Relaxed structures: PdAuIn4

Films of PdAuIn4 with (101) faces were cut to different thicknesses. Each has the bulk's composition, and bare surfaces. Indices refer to the conventional cell of the ordered crystal (P4/mmm). On the cubic axes of the simpler crystal in which Pd and Au aren't told apart, (101) is of the type {111}. The in-plane lattice was held at the bulk's, and all atoms relaxed.

The (101) surface of PdAuIn4 (P4/mmm), 3.7 Å film, relaxed in r2SCAN:
6
Lattice="7.9519 0 0 0 4.5638 0 0 0 14.9194" pbc="T T F"
In 7.928 0 6.748
In 4.081 2.282 6.653
Pd 5.335 0 7.46
Au 1.359 2.282 7.46
In 2.741 0 8.172
In 6.589 2.282 8.267

The (101) surface of PdAuIn4 (P4/mmm), 3.7 Å film, relaxed in PBEsol:
6
Lattice="7.9081 0 0 0 4.5367 0 0 0 14.9194" pbc="T T F"
In 7.883 0 6.738
In 4.057 2.268 6.652
Pd 5.306 0 7.46
Au 1.352 2.268 7.46
In 2.728 0 8.182
In 6.554 2.268 8.267

The (101) surface of PdAuIn4 (P4/mmm), 3.7 Å film, relaxed in r2SCAN+D3(BJ)-ATM:
6
Lattice="7.9212 0 0 0 4.5457 0 0 0 14.9194" pbc="T T F"
In 4.064 2.273 6.641
In 7.898 0 6.727
Pd 5.314 0 7.46
Au 1.354 2.273 7.46
In 2.731 0 8.192
In 6.565 2.273 8.278

The (101) surface of PdAuIn4 (P4/mmm), 7.4 Å film, relaxed in r2SCAN:
12
Lattice="7.9519 0 0 0 4.5638 0 0 0 18.6354" pbc="T T F"
In 7.904 0 6.452
In 4.061 2.282 6.503
Au 1.344 2.282 7.397
Pd 5.324 0 7.465
In 2.731 0 8.402
In 6.611 2.282 8.366
In 5.322 0 10.233
In 1.442 2.282 10.269
Pd 2.729 0 11.17
Au 6.709 2.282 11.238
In 3.992 2.282 12.133
In 0.149 0 12.183

The (101) surface of PdAuIn4 (P4/mmm), 7.4 Å film, relaxed in PBEsol:
12
Lattice="7.9081 0 0 0 4.5367 0 0 0 18.6354" pbc="T T F"
In 7.858 0 6.48
In 4.051 2.268 6.531
Au 1.343 2.268 7.384
Pd 5.3 0 7.476
In 2.715 0 8.402
In 6.584 2.268 8.386
In 5.293 0 10.233
In 1.425 2.268 10.249
Pd 2.708 0 11.16
Au 6.666 2.268 11.251
In 3.958 2.268 12.104
In 0.151 0 12.156

The (101) surface of PdAuIn4 (P4/mmm), 7.4 Å film, relaxed in r2SCAN+D3(BJ)-ATM:
12
Lattice="7.9212 0 0 0 4.5457 0 0 0 18.6354" pbc="T T F"
In 7.876 0 6.449
In 4.049 2.273 6.5
Au 1.343 2.273 7.395
Pd 5.307 0 7.466
In 2.721 0 8.409
In 6.589 2.273 8.376
In 5.301 0 10.227
In 1.433 2.273 10.259
Pd 2.715 0 11.17
Au 6.679 2.273 11.241
In 3.973 2.273 12.136
In 0.146 0 12.186

The (101) surface of PdAuIn4 (P4/mmm), 11.1 Å film, relaxed in r2SCAN:
18
Lattice="7.9519 0 0 0 4.5638 0 0 0 22.3513" pbc="T T F"
In 7.926 0 6.485
In 4.071 2.282 6.546
Pd 5.341 0 7.441
Au 1.371 2.282 7.377
In 6.648 2.282 8.31
In 2.741 0 8.371
In 5.313 0 10.191
In 1.434 2.282 10.248
Pd 2.718 0 11.176
Au 6.694 2.282 11.176
In 4.002 2.282 12.103
In 0.123 0 12.16
In 2.695 0 13.98
In 6.74 2.282 14.041
Pd 0.095 0 14.91
Au 4.065 2.282 14.974
In 1.366 2.282 15.806
In 5.462 0 15.866

The (101) surface of PdAuIn4 (P4/mmm), 11.1 Å film, relaxed in PBEsol:
18
Lattice="7.9081 0 0 0 4.5367 0 0 0 22.3513" pbc="T T F"
In 7.884 0 6.525
In 4.058 2.268 6.579
Au 1.37 2.268 7.383
Pd 5.316 0 7.461
In 6.618 2.268 8.333
In 2.727 0 8.386
In 5.282 0 10.201
In 1.427 2.268 10.246
Pd 2.703 0 11.176
Au 6.657 2.268 11.176
In 3.979 2.268 12.106
In 0.124 0 12.15
In 2.679 0 13.965
In 6.696 2.268 14.019
Pd 0.091 0 14.891
Au 4.037 2.268 14.968
In 5.431 0 15.826
In 1.348 2.268 15.772

The (101) surface of PdAuIn4 (P4/mmm), 11.1 Å film, relaxed in r2SCAN+D3(BJ)-ATM:
18
Lattice="7.9212 0 0 0 4.5457 0 0 0 22.3513" pbc="T T F"
In 7.893 0 6.483
In 4.055 2.273 6.547
Pd 5.32 0 7.45
Au 1.365 2.273 7.387
In 6.622 2.273 8.324
In 2.729 0 8.384
In 5.294 0 10.195
In 1.427 2.273 10.251
Pd 2.708 0 11.176
Au 6.668 2.273 11.176
In 3.988 2.273 12.1
In 0.122 0 12.156
In 2.686 0 13.967
In 6.714 2.273 14.028
Pd 0.095 0 14.902
Au 4.05 2.273 14.965
In 1.36 2.273 15.804
In 5.443 0 15.868

The (101) surface of PdAuIn4 (P4/mmm), 14.9 Å film, relaxed in r2SCAN:
24
Lattice="7.9519 0 0 0 4.5638 0 0 0 26.0673" pbc="T T F"
In 7.94 0 6.49
In 4.095 2.282 6.543
Au 1.391 2.282 7.398
Pd 5.362 0 7.459
In 6.666 2.282 8.326
In 2.761 0 8.375
In 5.325 0 10.192
In 1.456 2.282 10.243
Pd 2.735 0 11.172
Au 6.718 2.282 11.179
In 0.134 0 12.124
In 4.03 2.282 12.058
In 2.685 0 13.943
In 6.741 2.282 14.009
Pd 0.084 0 14.896
Au 4.053 2.282 14.888
In 1.364 2.282 15.825
In 5.446 0 15.875
In 0.059 0 17.692
In 4.106 2.282 17.741
Pd 5.409 0 18.609
Au 1.428 2.282 18.669
In 6.676 2.282 19.524
In 2.831 0 19.578

The (101) surface of PdAuIn4 (P4/mmm), 14.9 Å film, relaxed in PBEsol:
24
Lattice="7.9081 0 0 0 4.5367 0 0 0 26.0673" pbc="T T F"
In 7.891 0 6.535
In 4.074 2.268 6.587
Au 1.382 2.268 7.412
Pd 5.331 0 7.486
In 2.742 0 8.399
In 6.63 2.268 8.359
In 5.294 0 10.21
In 1.444 2.268 10.25
Pd 2.717 0 11.179
Au 6.68 2.268 11.193
In 0.133 0 12.13
In 4.004 2.268 12.063
In 2.67 0 13.937
In 6.708 2.268 14.005
Pd 0.086 0 14.888
Au 4.032 2.268 14.874
In 1.36 2.268 15.818
In 5.418 0 15.858
In 0.062 0 17.668
In 4.082 2.268 17.708
Pd 5.381 0 18.581
Au 1.422 2.268 18.655
In 2.821 0 19.533
In 6.637 2.268 19.481

The (101) surface of PdAuIn4 (P4/mmm), 14.9 Å film, relaxed in r2SCAN+D3(BJ)-ATM:
24
Lattice="7.9212 0 0 0 4.5457 0 0 0 26.0673" pbc="T T F"
In 7.91 0 6.498
In 4.078 2.273 6.552
Au 1.385 2.273 7.411
Pd 5.341 0 7.475
In 6.639 2.273 8.347
In 2.748 0 8.395
In 5.303 0 10.204
In 1.446 2.273 10.249
Pd 2.721 0 11.18
Au 6.69 2.273 11.189
In 0.131 0 12.126
In 4.012 2.273 12.06
In 2.677 0 13.941
In 6.718 2.273 14.007
Pd 0.087 0 14.887
Au 4.04 2.273 14.878
In 1.362 2.273 15.818
In 5.426 0 15.864
In 0.06 0 17.672
In 4.091 2.273 17.72
Pd 5.388 0 18.593
Au 1.423 2.273 18.657
In 6.651 2.273 19.515
In 2.82 0 19.569
